Relaxed structures: ThZn2

Superlattices of ThZn2 and LaZn2 were built with (11-20) interfaces. Each has n planes of Th and then n of La, and n was varied. Each stands free: its atoms and lattice relaxed, so the two kinds of layer share one in-plane lattice. The two pure crystals are given unstrained, in the same structure.

LaThZn4 (Pmmm), 1 + 1 superlattice, unstable to distortion according to a learned potential, relaxed in PBEsol:
{"group": "Pmmm", "cell": {"a": 3.491, "b": 4.555, "c": 7.911}, "sites": [["La", "1a", 0, 0, 0], ["Th", "1g", 0, 0.5, 0.5], ["Zn", "2s", 0.5, 0, 0.336], ["Zn", "2t", 0.5, 0.5, 0.1695]]}

LaThZn4 (Pmma), 2 + 2 superlattice, unstable to distortion according to a learned potential, relaxed in PBEsol:
{"group": "Pmma", "cell": {"a": 7.896, "b": 3.484, "c": 9.133}, "sites": [["La", "2e", 0.25, 0, 0.3745], ["Th", "2e", 0.25, 0, 0.8763], ["Zn", "4j", 0.083, 0.5, 0.1236], ["Zn", "4j", 0.0841, 0.5, 0.6267]]}

LaZn2 (P6/mmm), unstable to distortion according to a learned potential, relaxed in r2SCAN:
{"group": "P6/mmm", "cell": {"a": 4.589, "c": 3.762}, "sites": [["La", "1a", 0, 0, 0], ["Zn", "2d", "1/3", "2/3", 0.5]]}
